Relaxed structures: Li2PdI6

In a sheet of Li2PdI6, one Li atom in 8 was replaced by Na, Mg or K. All runs used one cell of 36 atoms, in which the atoms and the in-plane lattice relaxed.

A sheet of Li2PdI6, relaxed in r2SCAN:
36
Lattice="14.2497 0 0 -7.1248 12.3406 0 0 0 16.2589" pbc="T T F"
I 2.194 0 6.54
I 9.318 0 6.54
I -1.097 1.9 6.54
I 6.028 1.9 6.54
I 2.466 4.271 6.54
I 9.59 4.271 6.54
I -1.369 6.17 6.54
I 5.756 6.17 6.54
I -4.659 8.07 6.54
I 2.466 8.07 6.54
I -1.097 10.441 6.54
I 6.028 10.441 6.54
Pd 0 0 8.129
Pd 7.125 0 8.129
Li 3.562 2.057 8.129
Li 10.687 2.057 8.129
Li 0 4.114 8.129
Li 7.125 4.114 8.129
Pd -3.562 6.17 8.129
Pd 3.562 6.17 8.129
Li 0 8.227 8.129
Li 7.125 8.227 8.129
Li -3.562 10.284 8.129
Li 3.562 10.284 8.129
I 4.931 0 9.719
I 12.056 0 9.719
I 1.097 1.9 9.719
I 8.222 1.9 9.719
I -2.466 4.271 9.719
I 4.659 4.271 9.719
I 1.369 6.17 9.719
I 8.494 6.17 9.719
I -2.466 8.07 9.719
I 4.659 8.07 9.719
I -6.028 10.441 9.719
I 1.097 10.441 9.719

A sheet of Li2PdI6, relaxed in PBEsol:
36
Lattice="13.8928 0 0 -6.9464 12.0315 0 0 0 16.2589" pbc="T T F"
I 2.16 0 6.546
I 9.107 0 6.546
I -1.08 1.871 6.546
I 5.866 1.871 6.546
I 2.393 4.145 6.546
I 9.339 4.145 6.546
I -1.313 6.016 6.546
I 5.634 6.016 6.546
I -4.553 7.887 6.546
I 2.393 7.887 6.546
I -1.08 10.161 6.546
I 5.866 10.161 6.546
Pd 0 0 8.129
Pd 6.946 0 8.129
Li 3.473 2.005 8.129
Li 10.42 2.005 8.129
Li 0 4.011 8.129
Li 6.946 4.011 8.129
Pd -3.473 6.016 8.129
Pd 3.473 6.016 8.129
Li 0 8.021 8.129
Li 6.946 8.021 8.129
Li -3.473 10.026 8.129
Li 3.473 10.026 8.129
I 4.786 0 9.713
I 11.732 0 9.713
I 1.08 1.871 9.713
I 8.027 1.871 9.713
I -2.393 4.145 9.713
I 4.553 4.145 9.713
I 1.313 6.016 9.713
I 8.259 6.016 9.713
I -2.393 7.887 9.713
I 4.553 7.887 9.713
I -5.866 10.161 9.713
I 1.08 10.161 9.713

Na substituting for Li in a sheet of Li2PdI6, 1 in 8, relaxed in r2SCAN:
36
Lattice="14.366 0 0 -7.183 12.4413 0 0 0 16.2589" pbc="T T F"
I 6.218 1.9 6.506
I 13.243 1.887 6.541
I 9.672 4.316 6.549
I 2.429 4.435 6.506
I -1.391 6.218 6.549
I 5.787 6.249 6.541
I -4.69 8.127 6.549
I 2.489 8.177 6.545
I -1.073 10.525 6.541
I 6.04 10.509 6.545
I -5.056 12.327 6.506
I 2.245 12.418 6.545
Na 3.592 2.074 8.129
Li 10.775 2.081 8.129
Li -0.014 4.155 8.129
Li 7.197 4.155 8.129
Pd -3.592 6.221 8.129
Pd 3.592 6.278 8.129
Li -0.006 8.291 8.129
Li 7.189 8.291 8.129
Li -3.592 10.351 8.129
Li 3.592 10.368 8.129
Pd 0.05 12.412 8.129
Pd 7.133 12.412 8.129
I 8.306 1.887 9.718
I -2.489 4.316 9.71
I 1.396 6.249 9.718
I 8.574 6.218 9.71
I -2.493 8.127 9.71
I 4.694 8.177 9.713
I 1.143 10.509 9.713
I 8.256 10.525 9.718
I 4.938 12.418 9.713
I 0.965 1.9 9.753
I 4.754 4.435 9.753
I -2.127 12.327 9.753

Na substituting for Li in a sheet of Li2PdI6, 1 in 8, relaxed in PBEsol:
36
Lattice="14.0288 0 0 -7.0144 12.1493 0 0 0 16.2589" pbc="T T F"
I 6.094 1.872 6.505
I 2.346 4.341 6.505
I -4.933 12.011 6.505
I 12.923 1.86 6.551
I 9.433 4.199 6.557
I -1.339 6.07 6.557
I 5.671 6.103 6.551
I -4.587 7.955 6.557
I 2.419 8.011 6.553
I 5.882 10.239 6.553
I -1.058 10.261 6.551
I 2.22 12.123 6.553
Na 3.507 2.025 8.129
Li 10.522 2.035 8.129
Li -0.016 4.059 8.129
Li 7.03 4.059 8.129
Pd -3.507 6.075 8.129
Pd 3.507 6.14 8.129
Li -0.009 8.094 8.129
Li 7.024 8.094 8.129
Li -3.507 10.106 8.129
Li 3.507 10.124 8.129
Pd 0.056 12.117 8.129
Pd 6.958 12.117 8.129
I 8.121 1.86 9.708
I -2.419 4.199 9.701
I 1.343 6.103 9.708
I 8.353 6.07 9.701
I -2.427 7.955 9.701
I 4.595 8.011 9.706
I 1.133 10.239 9.706
I 8.072 10.261 9.708
I 4.794 12.123 9.706
I 0.921 1.872 9.754
I 4.668 4.341 9.754
I -2.081 12.011 9.754

Mg substituting for Li in a sheet of Li2PdI6, 1 in 8, spin-polarized, relaxed in r2SCAN:
36
Lattice="14.2562 0 0 -7.1281 12.3462 0 0 0 16.2589" pbc="T T F"
I 2.253 0.028 6.513
I 9.327 0.008 6.524
I -1.094 1.893 6.55
I 5.977 1.937 6.513
I 2.462 4.208 6.513
I 9.604 4.268 6.537
I -1.37 6.183 6.537
I 5.75 6.174 6.55
I 2.458 8.073 6.524
I 9.586 8.068 6.537
I 6.035 10.438 6.524
I -1.092 10.452 6.55
Pd 0.009 0.005 8.129
Pd 7.119 0.005 8.129
Li 10.692 2.028 8.129
Mg 3.564 2.058 8.129
Li -0.044 4.141 8.129
Li 7.172 4.141 8.129
Pd -3.564 6.173 8.129
Pd 3.564 6.162 8.129
Li 0.026 8.246 8.129
Li 7.102 8.246 8.129
Li -3.564 10.238 8.129
Li 3.564 10.289 8.129
I 4.875 0.028 9.746
I 12.058 0.008 9.735
I 1.151 1.937 9.746
I 8.222 1.893 9.709
I 4.666 4.208 9.746
I 11.78 4.268 9.722
I 1.378 6.174 9.709
I 8.498 6.183 9.722
I -2.458 8.068 9.722
I 4.67 8.073 9.735
I 1.093 10.438 9.735
I -6.036 10.452 9.709

Mg substituting for Li in a sheet of Li2PdI6, 1 in 8, spin-polarized, relaxed in PBEsol:
36
Lattice="13.9169 0 0 -6.9584 12.0524 0 0 0 16.2589" pbc="T T F"
I 2.202 -0.001 6.519
I 9.131 0.005 6.537
I 5.858 1.907 6.519
I 2.378 4.12 6.519
I 9.369 4.145 6.542
I -1.315 6.041 6.542
I 2.388 7.905 6.537
I 9.343 7.893 6.542
I 5.876 10.168 6.537
I 12.836 1.863 6.551
I 5.632 6.031 6.551
I -1.073 10.185 6.551
Pd 0.005 0.003 8.129
Pd 6.954 0.003 8.129
Mg 3.479 2.009 8.129
Li 10.438 1.994 8.129
Li -0.047 4.044 8.129
Li 7.005 4.044 8.129
Pd -3.479 6.026 8.129
Pd 3.479 6.021 8.129
Li 0.012 8.042 8.129
Li 6.946 8.042 8.129
Li -3.479 9.99 8.129
Li 3.479 10.044 8.129
I 4.757 -0.001 9.74
I 11.744 0.005 9.722
I 1.1 1.907 9.74
I 8.039 1.863 9.707
I 4.581 4.12 9.74
I 11.507 4.145 9.717
I 1.326 6.031 9.707
I 8.274 6.041 9.717
I -2.384 7.893 9.717
I 4.57 7.905 9.722
I 1.082 10.168 9.722
I 8.031 10.185 9.707

K substituting for Li in a sheet of Li2PdI6, 1 in 8, relaxed in r2SCAN:
36
Lattice="14.5419 0 0 -7.271 12.5937 0 0 0 16.2589" pbc="T T F"
I 6.484 1.896 6.467
I 13.378 1.865 6.542
I 2.387 4.667 6.467
I 5.833 6.373 6.542
I -1.033 10.653 6.542
I -5.235 12.327 6.467
I 9.797 4.384 6.562
I -1.424 6.292 6.562
I -4.737 8.214 6.562
I 2.527 8.336 6.551
I 6.06 10.615 6.551
I 2.32 12.534 6.551
K 3.635 2.099 8.129
Li 10.906 2.11 8.129
Li -0.044 4.223 8.129
Li 7.315 4.223 8.129
Pd -3.635 6.297 8.129
Pd 3.635 6.438 8.129
Li -0.01 8.39 8.129
Li 7.281 8.39 8.129
Li -3.635 10.444 8.129
Li 3.635 10.495 8.129
Pd 0.123 12.523 8.129
Pd 7.148 12.523 8.129
I 8.435 1.865 9.716
I -2.526 4.384 9.696
I 8.695 6.292 9.696
I 1.438 6.373 9.716
I -2.534 8.214 9.696
I 4.744 8.336 9.708
I 1.211 10.615 9.708
I 8.304 10.653 9.716
I 4.951 12.534 9.708
I 0.787 1.896 9.792
I 4.884 4.667 9.792
I -2.036 12.327 9.792

K substituting for Li in a sheet of Li2PdI6, 1 in 8, relaxed in PBEsol:
36
Lattice="14.1976 0 0 -7.0988 12.2955 0 0 0 16.2589" pbc="T T F"
I 6.355 1.869 6.465
I 2.302 4.569 6.465
I -5.108 12.005 6.465
I 13.056 1.842 6.556
I 9.552 4.264 6.573
I -1.37 6.14 6.573
I 5.716 6.216 6.556
I -4.633 8.039 6.573
I 2.456 8.163 6.558
I 5.9 10.34 6.558
I -1.024 10.386 6.556
I 2.292 12.235 6.558
K 3.549 2.049 8.129
Li 10.648 2.065 8.129
Li -0.042 4.123 8.129
Li 7.141 4.123 8.129
Pd -3.549 6.148 8.129
Pd 3.549 6.291 8.129
Li -0.014 8.189 8.129
Li 7.113 8.189 8.129
Li -3.549 10.198 8.129
Li 3.549 10.246 8.129
Pd 0.124 12.224 8.129
Pd 6.975 12.224 8.129
I 8.241 1.842 9.703
I -2.453 4.264 9.686
I 8.468 6.14 9.686
I 1.383 6.216 9.703
I -2.466 8.039 9.686
I 4.643 8.163 9.701
I 1.198 10.34 9.701
I 8.123 10.386 9.703
I 4.806 12.235 9.701
I 0.743 1.869 9.794
I 4.796 4.569 9.794
I -1.99 12.005 9.794
